Relaxed structures from a DFT study of interstitial Si in HfS2 (P-3m1)

They can include metastable forms and reference structures, such as a clean host or a free molecule. Learned potentials proposed many of the starting structures, and made any amorphous part.

A periodic cell (Hf18S36Si, charge +4), relaxed in r2SCAN+rVV10:
55
Lattice="10.8913 0 0 5.4457 9.4321 0 0 0 11.7602" pbc="T T T"
Hf 7.256 0.004 0.01
Hf 7.218 6.316 -0.001
Hf 5.462 9.36 0.019
Hf 9.109 9.43 0.028
S 3.598 2.121 1.374
S 7.327 2.119 1.372
S 5.463 5.238 1.43
S 10.911 8.308 1.38
S 14.543 8.366 1.445
S 10.903 2.219 1.477
S 9.21 5.15 1.478
S 12.598 5.151 1.482
S 7.268 8.361 1.451
Si 10.908 4.183 2.356
S 5.457 1.034 4.392
S 1.823 1.059 4.431
S 9.095 1.062 4.427
S 3.61 4.177 4.436
S 7.297 4.168 4.433
S 10.903 4.175 4.437
S 5.458 7.323 4.435
S 9.11 7.311 4.435
S 12.7 7.296 4.436
Hf 5.453 3.139 5.807
Hf 9.078 9.417 5.806
Hf 12.729 9.413 5.801
Hf 3.657 6.284 5.892
Hf 7.264 6.282 5.879
Hf 5.458 9.41 5.878
Hf 1.947 3.062 5.975
Hf 8.961 3.057 5.978
Hf 10.904 6.405 5.978
S 3.695 2.054 7.332
S 7.218 2.051 7.329
S 10.903 2.118 7.283
S 5.462 5.207 7.302
S 9.116 5.205 7.284
S 12.695 5.209 7.293
S 7.283 8.379 7.3
S 10.905 8.434 7.322
S 14.521 8.384 7.301
S 10.906 4.179 10.23
S 1.787 0.976 10.301
S 5.459 1.03 10.32
S 9.138 0.972 10.294
S 7.25 4.25 10.285
S 3.671 4.253 10.287
S 5.468 7.336 10.32
S 9.024 7.318 10.294
S 12.793 7.314 10.293
Hf 1.909 3.096 11.506
Hf 9.017 3.09 11.499
Hf 10.912 6.361 11.507
Hf 5.461 3.111 11.751
Hf 3.726 6.328 11.752

A periodic cell (Hf36S72Si, charge +4), relaxed in r2SCAN+rVV10:
109
Lattice="10.8913 -6.2881 -5.8801 0 12.5762 -5.8801 10.8913 6.2881 5.8801" pbc="T T T"
S 10.892 -2.085 -7.322
S 9.068 1.055 -7.314
S 12.715 1.055 -7.314
S 7.26 4.187 -7.314
S 10.892 4.194 -7.319
S 14.523 4.186 -7.313
S 5.452 7.335 -7.326
S 9.084 7.342 -7.316
S 12.699 7.342 -7.316
S 16.33 7.335 -7.326
S 10.891 10.417 -7.342
S 3.622 10.475 -7.307
S 7.279 10.478 -7.313
S 14.504 10.478 -7.312
S 18.16 10.475 -7.307
Hf 10.891 12.375 -5.97
Hf 10.891 0.019 -5.895
Hf 9.093 3.156 -5.872
Hf 12.69 3.156 -5.872
Hf 7.275 6.283 -5.896
Hf 10.891 6.271 -5.873
Hf 14.508 6.283 -5.896
Hf 5.475 9.433 -5.912
Hf 16.308 9.433 -5.912
Hf 3.628 12.578 -5.875
Hf 7.232 12.553 -5.863
Hf 14.551 12.553 -5.863
Hf 18.155 12.578 -5.876
Hf 10.891 -6.142 -5.79
Hf 7.323 0.013 -5.832
Hf 14.46 0.013 -5.832
Hf 5.484 3.197 -5.833
Hf 16.299 3.197 -5.833
Hf 1.938 9.365 -5.789
Hf 9.051 9.375 -5.838
Hf 12.731 9.375 -5.838
Hf 19.844 9.365 -5.789
S 1.788 11.515 -4.47
S 9.107 11.538 -4.456
S 12.676 11.539 -4.457
S 19.995 11.515 -4.47
S 10.892 -4.134 -4.414
S 9.091 -1.052 -4.43
S 12.691 -1.052 -4.43
S 7.276 2.108 -4.422
S 10.891 2.093 -4.44
S 14.508 2.108 -4.422
S 9.071 5.245 -4.442
S 12.711 5.245 -4.442
S 5.447 5.261 -4.431
S 16.336 5.26 -4.431
S 3.68 8.359 -4.418
S 7.247 8.379 -4.432
S 10.891 8.371 -4.426
S 14.536 8.379 -4.432
S 18.103 8.359 -4.418
S 5.446 11.525 -4.442
S 16.337 11.525 -4.443
S 9.109 1.013 -1.452
S 12.674 1.013 -1.452
S 10.891 4.194 -1.474
S 5.389 7.372 -1.456
S 16.393 7.372 -1.456
S 1.803 1.052 -1.424
S 5.449 1.055 -1.426
S 16.334 1.055 -1.426
S 19.98 1.053 -1.424
S 3.636 4.215 -1.427
S 7.243 4.245 -1.446
S 14.539 4.245 -1.446
S 18.147 4.215 -1.427
S 9.024 7.328 -1.446
S 12.758 7.328 -1.446
S 7.247 10.469 -1.43
S 10.891 10.479 -1.426
S 14.535 10.469 -1.43
S 9.07 13.639 -1.426
S 12.713 13.638 -1.425
S 10.891 16.774 -1.441
Hf 8.992 3.096 -0.2
Hf 12.79 3.096 -0.199
Hf 10.891 6.387 -0.198
Hf 7.085 6.394 -0.083
Hf 14.698 6.394 -0.084
Hf 5.411 3.135 0.021
Hf 16.372 3.135 0.021
Hf 1.83 3.174 -0.028
Hf 19.953 3.174 -0.028
Hf 9.068 9.473 0.02
Hf 12.714 9.473 0.02
Hf 7.245 12.554 -0.031
Hf 10.891 12.582 0.003
Hf 14.538 12.554 -0.031
S 3.627 2.101 1.441
S 7.305 2.12 1.391
S 14.478 2.12 1.391
S 18.156 2.101 1.44
S 5.468 5.264 1.431
S 16.314 5.264 1.43
S 10.891 8.339 1.39
S 7.253 8.358 1.429
S 14.53 8.358 1.428
S 9.072 11.534 1.439
S 12.711 11.534 1.438
S 10.891 14.709 1.408
S 10.891 2.224 1.516
S 9.188 5.177 1.516
S 12.594 5.177 1.517
Si 10.891 4.193 2.32

A periodic cell (Hf18S36Si, charge +4), relaxed in HSE06:
55
Lattice="10.8913 0 0 5.4457 9.4321 0 0 0 11.7602" pbc="T T T"
Hf 5.409 3.115 0.043
Hf 12.655 3.125 0.082
Hf 9.042 9.382 0.073
S 14.892 8.592 1.008
S 7.248 2.016 1.379
S 9.056 5.22 1.388
S 5.38 5.261 1.377
S 12.717 5.292 1.387
S 10.949 8.36 1.387
S 3.591 2.062 1.456
S 10.818 2.234 1.576
S 7.346 8.252 1.568
Hf 0.16 0.086 2.814
S 1.8 1.043 4.446
S 9.21 0.995 4.408
S 5.464 1.057 4.398
S 3.643 4.214 4.394
S 7.297 4.217 4.38
S 10.943 4.184 4.376
S 9.089 7.397 4.382
S 12.764 7.376 4.356
S 5.46 7.484 4.409
Hf 10.922 6.31 5.719
Hf 7.235 0 5.835
Hf 5.473 3.168 5.817
Hf 9.111 3.221 5.822
Hf 7.345 6.285 5.826
Hf 14.502 6.274 5.838
Hf 3.726 -0.001 5.894
Hf 12.746 3.235 5.881
Hf 0.013 0.015 6.193
S 7.322 2.106 7.212
S 5.479 5.297 7.213
S 9.131 5.275 7.238
S 3.642 2.115 7.256
S 10.92 2.194 7.325
S 12.705 5.302 7.263
S 7.351 8.368 7.324
S 10.945 8.359 7.267
S 14.48 8.363 7.325
S 9.048 1.038 10.122
S 5.43 7.303 10.122
S 5.326 1.048 10.292
S 3.574 4.078 10.295
S 10.885 4.11 10.343
S 7.211 4.161 10.315
S 12.696 7.323 10.268
S 9.01 7.361 10.337
S 1.522 0.873 10.504
Si 16.031 9.247 10.948
Hf 7.126 0.028 11.609
Hf 3.593 6.149 11.609
Hf 9.022 3.158 11.743
Hf 7.258 6.223 11.744
Hf 10.873 6.272 11.684

A periodic cell (Hf18S36Si, charge +2), relaxed in HSE06:
55
Lattice="10.8913 0 0 5.4457 9.4321 0 0 0 11.7602" pbc="T T T"
Hf 5.443 3.146 0.003
S 3.633 2.096 1.42
S 7.261 2.086 1.413
S 9.075 5.242 1.41
S 12.687 5.247 1.419
S 5.439 5.252 1.411
S 10.887 8.361 1.421
S 7.449 8.3 1.541
S 14.337 8.286 1.516
S 10.905 2.315 1.563
Hf 10.886 0.003 2.421
S 1.737 1.004 4.347
S 9.156 1.004 4.346
S 10.892 4.184 4.343
S 9.07 7.342 4.342
S 12.715 7.343 4.341
S 5.446 7.433 4.344
S 5.446 1.048 4.358
S 3.626 4.196 4.356
S 7.269 4.197 4.357
Hf 10.894 6.29 5.749
Hf 5.447 3.15 5.794
Hf 9.088 3.18 5.794
Hf 12.7 3.178 5.793
Hf 7.298 6.28 5.791
Hf 14.486 6.274 5.794
Hf 9.102 9.411 5.794
Hf 12.675 9.409 5.796
Hf 16.333 9.431 6.037
S 3.602 2.081 7.2
S 7.289 2.08 7.199
S 9.088 5.249 7.222
S 12.694 5.25 7.222
S 5.446 5.28 7.2
S 10.892 8.369 7.224
S 10.895 2.147 7.28
S 7.305 8.363 7.279
S 14.478 8.36 7.278
S 5.44 1.074 10.274
S 3.64 4.18 10.283
S 7.26 4.191 10.302
S 10.893 4.161 10.311
S 12.708 7.338 10.298
S 9.056 7.353 10.306
S 1.687 0.97 10.426
S 9.18 0.967 10.409
S 5.429 7.465 10.404
Si 16.317 9.416 11.462
Hf 3.677 0.01 11.737
Hf 1.842 3.171 11.74
Hf 9.061 3.164 11.744
Hf 14.486 6.245 11.736
Hf 7.277 6.267 11.739
Hf 10.887 6.284 11.725
Hf 12.645 9.428 11.732

A periodic cell (Hf18S36Si), relaxed in HSE06:
55
Lattice="10.8913 0 0 5.4457 9.4321 0 0 0 11.7602" pbc="T T T"
Hf 5.464 3.151 0.036
Hf 0.027 0.008 0.275
S 3.648 2.1 1.424
S 7.282 2.1 1.434
S 9.092 5.242 1.423
S 12.709 5.245 1.414
S 5.464 5.256 1.438
S 10.903 8.376 1.409
S 10.924 2.26 1.533
S 7.441 8.326 1.524
S 14.375 8.312 1.547
Si 10.876 0.018 2.939
S 1.963 1.126 4.329
S 8.901 1.108 4.342
S 5.414 7.178 4.346
S 7.248 4.194 4.45
S 10.881 4.178 4.434
S 9.06 7.334 4.44
S 12.696 7.332 4.446
S 5.438 1.06 4.464
S 3.631 4.193 4.46
Hf 16.317 9.425 5.603
Hf 10.881 6.284 5.836
Hf 5.434 3.143 5.881
Hf 12.702 3.149 5.885
Hf 9.062 3.155 5.886
Hf 7.261 6.281 5.894
Hf 14.495 6.285 5.911
Hf 9.075 9.428 5.894
Hf 12.688 9.417 5.91
S 10.877 2.014 7.197
S 7.174 8.423 7.206
S 14.587 8.426 7.234
S 3.61 2.087 7.324
S 7.26 2.088 7.324
S 9.066 5.236 7.306
S 12.677 5.234 7.304
S 5.435 5.253 7.326
S 10.871 8.357 7.305
S 5.471 1.078 10.325
S 3.665 4.202 10.333
S 7.276 4.2 10.324
S 10.906 4.18 10.31
S 9.084 7.345 10.303
S 12.733 7.349 10.312
S 1.754 1.01 10.402
S 9.169 1.012 10.431
S 5.464 7.422 10.435
Hf 3.654 0.014 11.72
Hf 7.264 0.009 11.738
Hf 1.847 3.15 11.726
Hf 9.076 3.155 11.739
Hf 7.282 6.284 11.745
Hf 3.641 6.288 11.752
Hf 10.905 6.293 11.752

A periodic cell (Hf18S36Si, charge +3, net moment 1 μB), relaxed in HSE06:
55
Lattice="10.8913 0 0 5.4457 9.4321 0 0 0 11.7602" pbc="T T T"
Hf 5.446 3.14 0.027
S 3.622 2.082 1.405
S 7.273 2.074 1.399
S 9.064 5.233 1.401
S 12.701 5.247 1.403
S 5.442 5.257 1.398
S 7.307 8.363 1.428
S 10.896 8.367 1.4
S 14.51 8.377 1.378
S 10.898 2.176 1.468
Hf 0.011 0.014 2.64
S 10.895 4.167 4.347
S 9.053 7.359 4.347
S 12.736 7.357 4.343
S 1.728 1.001 4.396
S 5.447 1.049 4.386
S 9.174 1.002 4.395
S 3.629 4.199 4.383
S 7.276 4.205 4.377
S 5.452 7.451 4.392
Hf 10.895 6.293 5.713
Hf 5.458 3.156 5.814
Hf 9.085 3.197 5.82
Hf 12.705 3.194 5.823
Hf 7.309 6.275 5.819
Hf 14.481 6.272 5.821
Hf 9.117 9.411 5.827
Hf 12.667 9.41 5.823
Hf 10.888 0 6.135
S 3.609 2.088 7.213
S 7.297 2.08 7.215
S 5.448 5.286 7.214
S 9.11 5.264 7.227
S 12.679 5.267 7.226
S 10.897 8.352 7.229
S 10.896 2.17 7.308
S 7.325 8.357 7.309
S 14.462 8.353 7.309
S 5.436 1.078 10.269
S 3.65 4.165 10.277
S 7.25 4.179 10.29
S 10.892 4.153 10.312
S 9.053 7.346 10.306
S 12.712 7.332 10.302
S 1.68 0.964 10.402
S 9.186 0.971 10.368
S 5.438 7.45 10.354
Si 16.305 9.39 11.363
Hf 3.686 0.007 11.711
Hf 7.192 0.004 11.699
Hf 1.851 3.173 11.719
Hf 9.047 3.168 11.722
Hf 3.602 6.221 11.707
Hf 7.277 6.239 11.714
Hf 10.881 6.275 11.72

A periodic cell (Hf18S36Si, charge +4), relaxed in DD-RSH-CAM:
55
Lattice="10.8913 0 0 5.4457 9.4321 0 0 0 11.7602" pbc="T T T"
Hf 5.407 3.115 0.046
Hf 12.653 3.125 0.081
Hf 9.041 9.381 0.072
S 14.896 8.594 1.001
S 7.25 2.013 1.38
S 9.055 5.22 1.389
S 5.379 5.265 1.379
S 12.717 5.293 1.388
S 10.95 8.359 1.389
S 3.588 2.061 1.46
S 10.816 2.238 1.58
S 7.348 8.249 1.571
Hf 0.16 0.086 2.814
S 1.801 1.043 4.449
S 9.211 0.994 4.411
S 5.464 1.056 4.396
S 3.643 4.214 4.392
S 7.297 4.218 4.378
S 10.944 4.181 4.372
S 9.087 7.399 4.378
S 12.766 7.377 4.352
S 5.46 7.485 4.412
Hf 10.922 6.31 5.716
Hf 7.236 0 5.836
Hf 5.474 3.168 5.818
Hf 9.111 3.221 5.823
Hf 7.345 6.285 5.826
Hf 14.502 6.275 5.839
Hf 3.726 0 5.897
Hf 12.747 3.234 5.884
Hf 0.013 0.016 6.202
S 7.322 2.106 7.218
S 5.479 5.298 7.218
S 9.132 5.276 7.24
S 3.644 2.116 7.263
S 10.919 2.197 7.332
S 12.703 5.304 7.266
S 7.354 8.365 7.332
S 10.946 8.357 7.27
S 14.477 8.362 7.333
S 9.051 1.036 10.116
S 5.429 7.308 10.116
S 5.326 1.049 10.289
S 3.573 4.077 10.292
S 10.885 4.109 10.337
S 7.209 4.16 10.312
S 12.694 7.321 10.259
S 9.009 7.362 10.33
S 1.521 0.873 10.499
Si 16.033 9.248 10.945
Hf 7.127 0.025 11.605
Hf 3.592 6.152 11.606
Hf 9.023 3.157 11.74
Hf 7.258 6.224 11.742
Hf 10.872 6.271 11.682

A periodic cell (Hf18S36Si, charge +2), relaxed in DD-RSH-CAM:
55
Lattice="10.8913 0 0 5.4457 9.4321 0 0 0 11.7602" pbc="T T T"
Hf 5.448 3.148 0.004
S 3.635 2.098 1.416
S 7.263 2.085 1.413
S 9.07 5.239 1.402
S 12.686 5.249 1.415
S 5.439 5.255 1.41
S 10.888 8.361 1.417
S 7.447 8.3 1.538
S 14.339 8.288 1.514
S 10.905 2.315 1.562
Hf 10.886 0.003 2.429
S 1.735 1.002 4.348
S 10.894 4.174 4.346
S 12.72 7.348 4.342
S 5.447 7.434 4.35
S 9.064 7.351 4.343
S 9.159 1.003 4.351
S 5.445 1.05 4.359
S 3.632 4.192 4.358
S 7.264 4.195 4.358
Hf 10.893 6.291 5.741
Hf 5.45 3.147 5.797
Hf 9.08 3.176 5.795
Hf 12.708 3.17 5.793
Hf 7.296 6.277 5.79
Hf 14.491 6.271 5.792
Hf 9.101 9.421 5.795
Hf 12.675 9.418 5.796
Hf 10.889 -0.001 6.041
S 3.609 2.085 7.208
S 7.287 2.081 7.207
S 9.087 5.248 7.217
S 12.695 5.249 7.214
S 5.447 5.276 7.2
S 10.892 8.371 7.218
S 10.895 2.152 7.277
S 7.309 8.36 7.275
S 14.475 8.357 7.272
S 5.439 1.072 10.282
S 3.64 4.181 10.288
S 7.264 4.193 10.301
S 10.89 4.16 10.311
S 12.707 7.337 10.301
S 9.053 7.351 10.305
S 1.684 0.969 10.431
S 9.183 0.965 10.41
S 5.428 7.468 10.404
Si 16.315 9.414 11.47
Hf 3.673 0.008 11.736
Hf 1.84 3.17 11.737
Hf 9.06 3.159 11.74
Hf 14.489 6.249 11.736
Hf 7.272 6.269 11.735
Hf 10.884 6.283 11.724
Hf 12.65 9.429 11.731

A periodic cell (Hf18S36Si), relaxed in DD-RSH-CAM:
55
Lattice="10.8913 0 0 5.4457 9.4321 0 0 0 11.7602" pbc="T T T"
Hf 5.462 3.151 0.039
Hf 0.028 0.008 0.26
S 3.648 2.1 1.43
S 7.283 2.099 1.438
S 9.09 5.241 1.424
S 12.711 5.243 1.417
S 5.464 5.258 1.443
S 10.903 8.378 1.412
S 10.925 2.255 1.533
S 7.436 8.33 1.524
S 14.38 8.315 1.549
Si 10.876 0.018 2.94
S 1.959 1.123 4.327
S 8.905 1.105 4.34
S 5.413 7.184 4.346
S 7.25 4.196 4.448
S 10.881 4.176 4.429
S 9.059 7.336 4.435
S 12.696 7.333 4.442
S 5.438 1.058 4.46
S 3.629 4.194 4.457
Hf 16.317 9.425 5.618
Hf 10.881 6.284 5.833
Hf 5.435 3.142 5.879
Hf 12.701 3.148 5.886
Hf 9.063 3.153 5.888
Hf 7.262 6.285 5.895
Hf 14.494 6.287 5.912
Hf 9.074 9.427 5.895
Hf 12.688 9.416 5.912
S 10.877 2.015 7.208
S 7.176 8.424 7.217
S 14.585 8.426 7.245
S 3.61 2.086 7.327
S 7.26 2.088 7.328
S 9.066 5.236 7.309
S 12.675 5.233 7.307
S 5.435 5.253 7.329
S 10.871 8.356 7.308
S 5.471 1.08 10.322
S 3.666 4.202 10.329
S 7.275 4.199 10.322
S 10.907 4.18 10.307
S 9.084 7.345 10.3
S 12.733 7.349 10.308
S 1.755 1.01 10.39
S 9.168 1.011 10.42
S 5.463 7.421 10.426
Hf 3.653 0.016 11.719
Hf 7.265 0.009 11.737
Hf 1.849 3.147 11.725
Hf 9.077 3.151 11.737
Hf 7.28 6.286 11.743
Hf 3.642 6.288 11.75
Hf 10.906 6.294 11.753

A periodic cell (Hf18S36Si, charge +3, net moment 1 μB), relaxed in DD-RSH-CAM:
55
Lattice="10.8913 0 0 5.4457 9.4321 0 0 0 11.7602" pbc="T T T"
Hf 5.446 3.14 0.029
S 3.62 2.08 1.409
S 7.276 2.071 1.403
S 9.063 5.232 1.403
S 12.702 5.246 1.406
S 5.442 5.26 1.402
S 7.304 8.365 1.424
S 10.896 8.368 1.402
S 14.515 8.38 1.373
S 10.898 2.174 1.467
Hf 0.011 0.014 2.646
S 10.895 4.163 4.341
S 9.05 7.361 4.341
S 12.739 7.359 4.337
S 1.728 1.001 4.399
S 5.446 1.048 4.382
S 9.175 1.001 4.399
S 3.628 4.198 4.38
S 7.277 4.205 4.374
S 5.452 7.453 4.397
Hf 10.895 6.293 5.706
Hf 5.458 3.156 5.814
Hf 9.086 3.197 5.822
Hf 12.705 3.193 5.825
Hf 7.31 6.275 5.821
Hf 14.481 6.271 5.822
Hf 9.116 9.412 5.829
Hf 12.667 9.41 5.824
Hf 10.89 0.001 6.146
S 3.61 2.089 7.219
S 7.296 2.08 7.221
S 5.448 5.285 7.219
S 9.113 5.266 7.23
S 12.676 5.268 7.228
S 10.897 8.348 7.232
S 10.896 2.175 7.318
S 7.329 8.354 7.318
S 14.459 8.351 7.316
S 5.436 1.081 10.265
S 3.652 4.163 10.273
S 7.248 4.177 10.286
S 10.892 4.154 10.307
S 9.055 7.345 10.3
S 12.711 7.33 10.294
S 5.438 7.454 10.35
S 1.676 0.962 10.398
S 9.19 0.969 10.364
Si 16.305 9.39 11.359
Hf 3.686 0.007 11.708
Hf 7.192 0.003 11.696
Hf 1.85 3.172 11.716
Hf 9.048 3.166 11.72
Hf 3.603 6.222 11.704
Hf 7.276 6.24 11.711
Hf 10.882 6.275 11.72
